Relaxed structures from a DFT study of Se on O's site in ZnO (P63mc); neutral

They can include metastable forms, forms that only their symmetry keeps from distorting, and reference structures, such as a clean host or a free molecule. Many lattices were held, and may come from another functional.

A supercell with the defect (35 O, 1 Se and 36 Zn atoms), relaxed in r2SCAN:
72
Lattice="9.7223 0 0 4.8612 8.4198 0 0 0 10.4402" pbc="T T T"
Zn 4.865 4.681 0.003
Se 9.72 1.869 1.907
O 3.298 1.87 1.958
O 6.42 1.87 1.958
O 4.859 4.676 1.973
O 8.07 4.728 1.958
O 11.371 4.728 1.958
O 6.509 7.43 1.958
O 12.932 7.43 1.958
O 9.72 7.483 1.971
Zn 4.858 0.919 2.609
Zn 3.234 3.737 2.573
Zn 6.483 3.738 2.573
Zn 4.858 6.551 2.573
Zn 8.112 6.554 2.609
Zn 11.327 6.554 2.609
Zn 1.865 0.79 2.734
Zn 7.851 0.79 2.734
Zn 9.719 4.025 2.733
O 4.865 0.927 4.582
O 3.25 3.748 4.558
O 6.48 3.748 4.558
O 4.865 6.544 4.558
O 8.115 6.557 4.582
O 11.337 6.557 4.582
O 1.673 0.909 4.684
O 8.056 0.909 4.684
O 9.726 3.801 4.683
Zn 9.726 1.874 5.147
Zn 3.284 1.905 5.231
Zn 6.447 1.905 5.231
Zn 4.866 4.68 5.204
Zn 8.06 4.7 5.231
Zn 11.394 4.699 5.231
Zn 6.479 7.437 5.231
Zn 12.975 7.437 5.231
Zn 9.727 7.487 5.235
O 3.271 1.893 7.19
O 6.446 1.893 7.19
O 9.719 1.869 7.157
O 4.859 4.676 7.184
O 8.063 4.693 7.19
O 11.377 4.692 7.19
O 6.475 7.442 7.19
O 12.964 7.442 7.19
O 9.72 7.482 7.205
Zn 1.648 0.915 7.695
Zn 8.067 0.914 7.695
Zn 9.719 3.776 7.695
Zn 4.858 0.929 7.847
Zn 3.249 3.746 7.848
Zn 6.467 3.746 7.848
Zn 4.858 6.532 7.848
Zn 8.102 6.548 7.847
Zn 11.336 6.548 7.847
O 1.676 0.908 9.665
O 8.051 0.907 9.665
O 9.725 3.806 9.665
O 4.864 0.936 9.812
O 3.24 3.743 9.82
O 6.487 3.743 9.82
O 4.864 6.555 9.82
O 8.106 6.553 9.812
O 11.343 6.552 9.812
Zn 9.726 1.874 10.008
Zn 3.227 1.861 10.42
Zn 6.503 1.861 10.42
Zn 8.126 4.673 10.419
Zn 11.325 4.672 10.42
Zn 6.488 7.51 10.42
Zn 9.726 7.488 10.429
Zn 12.963 7.509 10.419

A supercell with the defect (95 O, 1 Se and 96 Zn atoms), relaxed in r2SCAN:
192
Lattice="12.9631 0 0 6.4815 11.2264 0 0 0 15.6603" pbc="T T T"
Se 12.962 1.869 1.932
O 3.334 1.866 1.972
O 6.481 1.887 1.96
O 9.627 1.865 1.972
O 4.858 4.675 1.976
O 8.105 4.675 1.976
O 11.3 4.761 1.972
O 14.626 4.761 1.972
O 6.481 7.488 1.976
O 9.708 7.476 1.96
O 12.962 7.493 1.977
O 16.218 7.475 1.96
O 8.153 10.212 1.972
O 17.772 10.211 1.972
O 11.35 10.285 1.977
O 14.574 10.285 1.977
Zn 4.92 0.921 2.618
Zn 8.041 0.921 2.618
Zn 3.229 3.736 2.597
Zn 6.481 3.75 2.594
Zn 9.733 3.735 2.597
Zn 4.868 6.544 2.594
Zn 8.094 6.544 2.594
Zn 11.324 6.606 2.618
Zn 14.601 6.607 2.618
Zn 9.763 9.309 2.618
Zn 16.161 9.309 2.618
Zn 6.481 9.368 2.597
Zn 12.962 9.355 2.61
Zn 1.891 0.779 2.732
Zn 11.07 0.778 2.732
Zn 12.963 4.053 2.731
O 4.872 0.932 4.597
O 8.092 0.932 4.597
O 3.242 3.743 4.586
O 6.483 3.741 4.578
O 9.723 3.743 4.586
O 4.86 6.55 4.579
O 8.104 6.55 4.579
O 11.342 6.56 4.597
O 14.586 6.56 4.597
O 9.732 9.349 4.598
O 16.196 9.349 4.598
O 6.482 9.355 4.586
O 12.964 9.356 4.59
O 1.673 0.906 4.683
O 11.291 0.906 4.683
O 12.964 3.802 4.682
Zn 6.483 1.881 5.228
Zn 12.964 1.871 5.158
Zn 4.868 4.682 5.204
Zn 8.097 4.682 5.204
Zn 6.483 7.478 5.204
Zn 9.716 7.48 5.227
Zn 12.964 7.489 5.226
Zn 16.213 7.48 5.228
Zn 11.347 10.29 5.226
Zn 14.581 10.29 5.227
Zn 3.277 1.891 5.257
Zn 9.688 1.891 5.257
Zn 11.31 4.699 5.257
Zn 14.618 4.699 5.257
Zn 8.104 10.251 5.257
Zn 17.824 10.251 5.257
O 3.253 1.876 7.228
O 6.481 1.875 7.203
O 9.709 1.876 7.228
O 12.963 1.871 7.167
O 4.868 4.681 7.185
O 8.094 4.681 7.185
O 11.331 4.685 7.228
O 14.594 4.685 7.228
O 6.481 7.475 7.185
O 9.718 7.481 7.202
O 12.963 7.488 7.202
O 16.207 7.481 7.202
O 8.103 10.277 7.228
O 11.346 10.289 7.202
O 14.58 10.289 7.203
O 17.822 10.277 7.228
Zn 1.614 0.938 7.805
Zn 4.871 0.929 7.836
Zn 8.091 0.929 7.836
Zn 11.348 0.938 7.805
Zn 6.481 3.746 7.83
Zn 12.963 3.735 7.806
Zn 3.257 3.751 7.832
Zn 9.705 3.751 7.832
Zn 4.864 6.546 7.83
Zn 8.097 6.546 7.83
Zn 11.342 6.56 7.835
Zn 14.582 6.56 7.835
Zn 6.481 9.335 7.832
Zn 9.732 9.349 7.836
Zn 16.193 9.349 7.836
Zn 12.962 9.355 7.838
O 1.624 0.935 9.795
O 4.873 0.93 9.809
O 8.092 0.93 9.809
O 11.342 0.935 9.795
O 6.483 3.745 9.808
O 12.964 3.745 9.795
O 3.255 3.751 9.803
O 9.71 3.751 9.803
O 4.863 6.549 9.808
O 8.101 6.549 9.808
O 11.344 6.562 9.809
O 14.584 6.562 9.809
O 6.483 9.341 9.803
O 9.735 9.35 9.809
O 12.964 9.356 9.813
O 16.193 9.35 9.809
Zn 3.252 1.877 10.402
Zn 6.483 1.877 10.444
Zn 9.714 1.877 10.402
Zn 12.964 1.872 10.408
Zn 4.868 4.682 10.449
Zn 8.098 4.682 10.449
Zn 11.335 4.685 10.402
Zn 14.594 4.685 10.402
Zn 6.483 7.479 10.449
Zn 9.72 7.483 10.444
Zn 12.964 7.488 10.446
Zn 16.208 7.483 10.444
Zn 8.104 10.281 10.402
Zn 11.347 10.29 10.446
Zn 14.582 10.29 10.446
Zn 17.824 10.281 10.401
O 3.266 1.886 12.378
O 6.481 1.875 12.42
O 9.696 1.886 12.378
O 12.962 1.87 12.401
O 4.863 4.679 12.425
O 8.099 4.679 12.424
O 11.316 4.693 12.377
O 14.609 4.692 12.378
O 6.481 7.481 12.424
O 9.718 7.482 12.42
O 12.963 7.485 12.422
O 16.207 7.482 12.42
O 8.101 10.26 12.377
O 11.343 10.29 12.422
O 14.582 10.29 12.422
O 17.824 10.26 12.377
Zn 1.659 0.912 12.932
Zn 11.302 0.912 12.932
Zn 12.962 3.787 12.931
Zn 4.862 0.937 13.045
Zn 8.1 0.937 13.045
Zn 3.239 3.741 13.046
Zn 9.722 3.741 13.046
Zn 11.34 6.549 13.045
Zn 14.585 6.549 13.045
Zn 6.481 9.356 13.046
Zn 9.721 9.353 13.045
Zn 16.204 9.353 13.045
Zn 6.481 3.743 13.053
Zn 4.862 6.548 13.052
Zn 8.1 6.548 13.053
Zn 12.962 9.355 13.053
O 1.677 0.904 14.901
O 11.287 0.904 14.901
O 12.964 3.807 14.901
O 4.864 0.934 15.022
O 8.1 0.934 15.022
O 3.23 3.736 15.028
O 6.482 3.748 15.031
O 9.734 3.736 15.028
O 4.866 6.547 15.031
O 8.099 6.547 15.031
O 11.344 6.552 15.021
O 14.584 6.552 15.022
O 6.482 9.369 15.028
O 9.726 9.355 15.022
O 12.964 9.356 15.032
O 16.202 9.355 15.021
Zn 12.964 1.872 15.247
Zn 6.483 1.873 15.641
Zn 9.722 7.484 15.642
Zn 16.206 7.484 15.641
Zn 3.23 1.859 15.651
Zn 9.734 1.859 15.651
Zn 4.854 4.674 15.656
Zn 8.111 4.674 15.656
Zn 11.36 4.675 15.651
Zn 14.568 4.675 15.651
Zn 6.483 7.495 15.656
Zn 12.964 7.482 15.651
Zn 8.108 10.308 15.651
Zn 11.341 10.293 15.651
Zn 14.587 10.293 15.651
Zn 17.82 10.308 15.651

A supercell with the defect (35 O, 1 Se and 36 Zn atoms), relaxed in HSE06 with r2SCAN's correction to the forces for the k-mesh:
72
Lattice="9.7644 0 0 4.8822 8.4562 0 0 0 10.4873" pbc="T T T"
Zn 4.885 4.7 0.004
Se 9.763 1.878 1.911
O 3.312 1.877 1.97
O 6.449 1.877 1.97
O 4.88 4.696 1.984
O 8.106 4.748 1.969
O 11.419 4.748 1.97
O 6.537 7.464 1.97
O 9.763 7.516 1.984
O 12.988 7.465 1.969
Zn 4.88 0.926 2.619
Zn 3.248 3.754 2.589
Zn 6.511 3.754 2.589
Zn 4.879 6.579 2.589
Zn 8.145 6.581 2.618
Zn 11.379 6.582 2.619
Zn 1.868 0.797 2.741
Zn 7.892 0.797 2.74
Zn 9.762 4.037 2.741
O 4.885 0.932 4.603
O 3.262 3.763 4.584
O 6.506 3.763 4.584
O 4.884 6.572 4.584
O 8.148 6.584 4.602
O 11.386 6.584 4.603
O 1.678 0.913 4.698
O 8.091 0.913 4.698
O 9.766 3.816 4.698
Zn 9.768 1.882 5.168
Zn 4.885 4.7 5.229
Zn 3.295 1.909 5.253
Zn 6.476 1.909 5.253
Zn 8.097 4.719 5.254
Zn 11.437 4.719 5.253
Zn 6.507 7.472 5.253
Zn 9.767 7.519 5.255
Zn 13.028 7.473 5.254
O 3.285 1.9 7.222
O 6.477 1.899 7.222
O 9.764 1.878 7.191
O 4.881 4.697 7.219
O 8.101 4.713 7.222
O 11.425 4.713 7.222
O 6.505 7.478 7.222
O 9.763 7.515 7.237
O 13.021 7.478 7.222
Zn 1.657 0.92 7.736
Zn 8.104 0.92 7.736
Zn 9.763 3.793 7.736
Zn 4.88 0.934 7.88
Zn 3.263 3.762 7.88
Zn 6.497 3.763 7.88
Zn 4.88 6.563 7.88
Zn 8.138 6.577 7.881
Zn 11.386 6.577 7.881
O 1.683 0.912 9.714
O 8.088 0.912 9.714
O 9.767 3.821 9.714
O 4.885 0.938 9.856
O 3.254 3.759 9.863
O 6.514 3.758 9.863
O 4.884 6.582 9.863
O 8.141 6.58 9.856
O 11.391 6.58 9.856
Zn 9.769 1.882 10.051
Zn 3.242 1.87 10.467
Zn 6.529 1.869 10.467
Zn 8.158 4.692 10.467
Zn 11.377 4.693 10.468
Zn 6.514 7.54 10.467
Zn 9.767 7.519 10.477
Zn 13.019 7.54 10.467

A supercell with the defect (35 O, 1 Se and 36 Zn atoms), relaxed in PBEsol with r2SCAN's correction to the forces for the k-mesh:
72
Lattice="9.708 0 0 4.854 8.4074 0 0 0 10.449" pbc="T T T"
Zn 4.859 4.675 0.005
Se 9.705 1.865 1.903
O 3.293 1.868 1.957
O 6.408 1.868 1.957
O 4.851 4.669 1.975
O 8.055 4.718 1.957
O 11.355 4.719 1.957
O 6.496 7.418 1.957
O 12.913 7.417 1.957
O 9.705 7.471 1.971
Zn 4.849 0.915 2.615
Zn 3.228 3.731 2.579
Zn 6.472 3.731 2.58
Zn 4.85 6.54 2.58
Zn 8.099 6.543 2.615
Zn 11.308 6.543 2.615
Zn 1.861 0.788 2.735
Zn 7.838 0.788 2.735
Zn 9.704 4.018 2.734
O 4.858 0.926 4.585
O 3.246 3.743 4.561
O 6.469 3.743 4.562
O 4.858 6.534 4.562
O 8.103 6.547 4.585
O 11.32 6.548 4.585
O 1.671 0.908 4.682
O 8.045 0.909 4.681
O 9.711 3.796 4.681
Zn 9.713 1.872 5.142
Zn 3.28 1.902 5.237
Zn 6.438 1.902 5.236
Zn 4.858 4.674 5.215
Zn 8.049 4.692 5.236
Zn 11.376 4.693 5.236
Zn 6.469 7.427 5.237
Zn 12.956 7.428 5.237
Zn 9.712 7.477 5.242
O 3.266 1.889 7.195
O 6.437 1.889 7.194
O 9.706 1.867 7.153
O 4.851 4.669 7.191
O 8.051 4.685 7.194
O 11.36 4.685 7.194
O 6.465 7.432 7.195
O 12.945 7.432 7.195
O 9.705 7.471 7.211
Zn 1.644 0.915 7.704
Zn 8.057 0.915 7.704
Zn 9.705 3.768 7.703
Zn 4.851 0.927 7.856
Zn 3.244 3.74 7.857
Zn 6.457 3.74 7.857
Zn 4.85 6.523 7.857
Zn 8.09 6.538 7.856
Zn 11.319 6.538 7.856
O 1.676 0.907 9.674
O 8.041 0.907 9.674
O 9.712 3.803 9.673
O 4.858 0.935 9.82
O 3.237 3.738 9.827
O 6.478 3.737 9.827
O 4.857 6.546 9.827
O 8.094 6.543 9.82
O 11.328 6.543 9.82
Zn 9.714 1.874 10.016
Zn 3.223 1.859 10.431
Zn 6.496 1.858 10.431
Zn 8.115 4.665 10.431
Zn 11.311 4.666 10.431
Zn 6.478 7.5 10.431
Zn 9.712 7.476 10.439
Zn 12.946 7.5 10.431
